Relaxed structures: Au3InBi

Biaxial strain was applied to Au3InBi in the (0001) plane. Positive strain is tensile. The atoms and the rest of the lattice relaxed, so that the only stress is the imposed one.

Au3InBi (P3m1), unstable to distortion according to a learned potential, relaxed in PBEsol (VASP):
{"group": "P3m1", "cell": {"a": 4.599, "c": 6.115}, "sites": [["Au", "1a", 0, 0, 0.1788], ["Au", "1b", "1/3", "2/3", 0.8153], ["Au", "1c", "2/3", "1/3", 0.9831], ["Bi", "1b", "1/3", "2/3", 0.329], ["In", "1a", 0, 0, 0.6938]]}

Au3InBi (P3m1), unstable to distortion according to a learned potential, relaxed in OFR2 (VASP):
{"group": "P3m1", "cell": {"a": 4.609, "c": 6.138}, "sites": [["Au", "1a", 0, 0, 0.1862], ["Au", "1b", "1/3", "2/3", 0.8075], ["Au", "1c", "2/3", "1/3", 0.9802], ["Bi", "1b", "1/3", "2/3", 0.3267], ["In", "1a", 0, 0, 0.6994]]}

Au3InBi (P3m1), unstable to distortion according to a learned potential, relaxed in WC (SIESTA):
{"group": "P3m1", "cell": {"a": 4.63, "c": 6.148}, "sites": [["Au", "1a", 0, 0, 0.1637], ["Au", "1b", "1/3", "2/3", 0.8315], ["Au", "1c", "2/3", "1/3", 0.9856], ["Bi", "1b", "1/3", "2/3", 0.3373], ["In", "1a", 0, 0, 0.6819]]}

Au3InBi (P3m1), +1% biaxial strain in the (0001) plane, relaxed in r2SCAN (VASP):
{"group": "P3m1", "cell": {"a": 4.699, "c": 6.113}, "sites": [["Au", "1a", 0, 0, 0.1965], ["Au", "1b", "1/3", "2/3", 0.8027], ["Au", "1c", "2/3", "1/3", 0.9738], ["Bi", "1b", "1/3", "2/3", 0.3202], ["In", "1a", 0, 0, 0.7067]]}

Au3InBi (P3m1), +1% biaxial strain in the (0001) plane, relaxed in PBEsol (VASP):
{"group": "P3m1", "cell": {"a": 4.645, "c": 6.043}, "sites": [["Au", "1a", 0, 0, 0.1837], ["Au", "1b", "1/3", "2/3", 0.8135], ["Au", "1c", "2/3", "1/3", 0.9809], ["Bi", "1b", "1/3", "2/3", 0.3254], ["In", "1a", 0, 0, 0.6966]]}

Au3InBi (P3m1), +1% biaxial strain in the (0001) plane, relaxed in OFR2 (VASP):
{"group": "P3m1", "cell": {"a": 4.654, "c": 6.062}, "sites": [["Au", "1a", 0, 0, 0.1921], ["Au", "1b", "1/3", "2/3", 0.806], ["Au", "1c", "2/3", "1/3", 0.9771], ["Bi", "1b", "1/3", "2/3", 0.3225], ["In", "1a", 0, 0, 0.7024]]}

Au3InBi (P3m1), +1% biaxial strain in the (0001) plane, relaxed in WC (SIESTA):
{"group": "P3m1", "cell": {"a": 4.676, "c": 6.081}, "sites": [["Au", "1a", 0, 0, 0.1675], ["Au", "1b", "1/3", "2/3", 0.8302], ["Au", "1c", "2/3", "1/3", 0.9839], ["Bi", "1b", "1/3", "2/3", 0.3344], ["In", "1a", 0, 0, 0.684]]}

Au3InBi (P3m1), +2% biaxial strain in the (0001) plane, relaxed in r2SCAN (VASP):
{"group": "P3m1", "cell": {"a": 4.746, "c": 6.033}, "sites": [["Au", "1a", 0, 0, 0.2059], ["Au", "1b", "1/3", "2/3", 0.8018], ["Au", "1c", "2/3", "1/3", 0.9664], ["Bi", "1b", "1/3", "2/3", 0.3156], ["In", "1a", 0, 0, 0.7103]]}

Au3InBi (P3m1), +2% biaxial strain in the (0001) plane, relaxed in PBEsol (VASP):
{"group": "P3m1", "cell": {"a": 4.691, "c": 5.977}, "sites": [["Au", "1a", 0, 0, 0.1892], ["Au", "1b", "1/3", "2/3", 0.8116], ["Au", "1c", "2/3", "1/3", 0.9782], ["Bi", "1b", "1/3", "2/3", 0.3215], ["In", "1a", 0, 0, 0.6994]]}

Au3InBi (P3m1), +2% biaxial strain in the (0001) plane, relaxed in OFR2 (VASP):
{"group": "P3m1", "cell": {"a": 4.7, "c": 5.991}, "sites": [["Au", "1a", 0, 0, 0.1993], ["Au", "1b", "1/3", "2/3", 0.8045], ["Au", "1c", "2/3", "1/3", 0.9724], ["Bi", "1b", "1/3", "2/3", 0.3181], ["In", "1a", 0, 0, 0.7057]]}

Au3InBi (P3m1), +2% biaxial strain in the (0001) plane, relaxed in WC (SIESTA):
{"group": "P3m1", "cell": {"a": 4.722, "c": 6.015}, "sites": [["Au", "1a", 0, 0, 0.1709], ["Au", "1b", "1/3", "2/3", 0.8295], ["Au", "1c", "2/3", "1/3", 0.9821], ["Bi", "1b", "1/3", "2/3", 0.332], ["In", "1a", 0, 0, 0.6856]]}

Au3InBi (P3m1), +3% biaxial strain in the (0001) plane, relaxed in r2SCAN (VASP):
{"group": "P3m1", "cell": {"a": 4.792, "c": 5.965}, "sites": [["Au", "1a", 0, 0, 0.2192], ["Au", "1b", "1/3", "2/3", 0.8008], ["Au", "1c", "2/3", "1/3", 0.9517], ["Bi", "1b", "1/3", "2/3", 0.3115], ["In", "1a", 0, 0, 0.7168]]}

Au3InBi (P3m1), +3% biaxial strain in the (0001) plane, relaxed in PBEsol (VASP):
{"group": "P3m1", "cell": {"a": 4.737, "c": 5.915}, "sites": [["Au", "1a", 0, 0, 0.1951], ["Au", "1b", "1/3", "2/3", 0.8101], ["Au", "1c", "2/3", "1/3", 0.9744], ["Bi", "1b", "1/3", "2/3", 0.318], ["In", "1a", 0, 0, 0.7024]]}

Au3InBi (P3m1), +3% biaxial strain in the (0001) plane, relaxed in OFR2 (VASP):
{"group": "P3m1", "cell": {"a": 4.746, "c": 5.927}, "sites": [["Au", "1a", 0, 0, 0.2079], ["Au", "1b", "1/3", "2/3", 0.8033], ["Au", "1c", "2/3", "1/3", 0.9648], ["Bi", "1b", "1/3", "2/3", 0.314], ["In", "1a", 0, 0, 0.71]]}

Au3InBi (P3m1), +3% biaxial strain in the (0001) plane, relaxed in WC (SIESTA):
{"group": "P3m1", "cell": {"a": 4.768, "c": 5.949}, "sites": [["Au", "1a", 0, 0, 0.1759], ["Au", "1b", "1/3", "2/3", 0.8281], ["Au", "1c", "2/3", "1/3", 0.9783], ["Bi", "1b", "1/3", "2/3", 0.3294], ["In", "1a", 0, 0, 0.6882]]}

Au3InBi (P3m1), +3% biaxial strain in the (0001) plane, other dimensions held, relaxed in r2SCAN (VASP):
{"group": "P3m1", "cell": {"a": 4.792, "c": 6.185}, "sites": [["Au", "1a", 0, 0, 0.2061], ["Au", "1b", "1/3", "2/3", 0.7945], ["Au", "1c", "2/3", "1/3", 0.967], ["Bi", "1b", "1/3", "2/3", 0.3109], ["In", "1a", 0, 0, 0.7214]]}

Au3InBi (P3m1), +3% biaxial strain in the (0001) plane, other dimensions held, relaxed in PBEsol (VASP):
{"group": "P3m1", "cell": {"a": 4.737, "c": 6.115}, "sites": [["Au", "1a", 0, 0, 0.1904], ["Au", "1b", "1/3", "2/3", 0.8062], ["Au", "1c", "2/3", "1/3", 0.9792], ["Bi", "1b", "1/3", "2/3", 0.3157], ["In", "1a", 0, 0, 0.7085]]}

Au3InBi (P3m1), +3% biaxial strain in the (0001) plane, other dimensions held, relaxed in OFR2 (VASP):
{"group": "P3m1", "cell": {"a": 4.746, "c": 6.14}, "sites": [["Au", "1a", 0, 0, 0.1998], ["Au", "1b", "1/3", "2/3", 0.798], ["Au", "1c", "2/3", "1/3", 0.9731], ["Bi", "1b", "1/3", "2/3", 0.3132], ["In", "1a", 0, 0, 0.7159]]}

Au3InBi (P3m1), +3% biaxial strain in the (0001) plane, other dimensions held, relaxed in WC (SIESTA):
{"group": "P3m1", "cell": {"a": 4.768, "c": 6.15}, "sites": [["Au", "1a", 0, 0, 0.1707], ["Au", "1b", "1/3", "2/3", 0.8262], ["Au", "1c", "2/3", "1/3", 0.9849], ["Bi", "1b", "1/3", "2/3", 0.3262], ["In", "1a", 0, 0, 0.692]]}
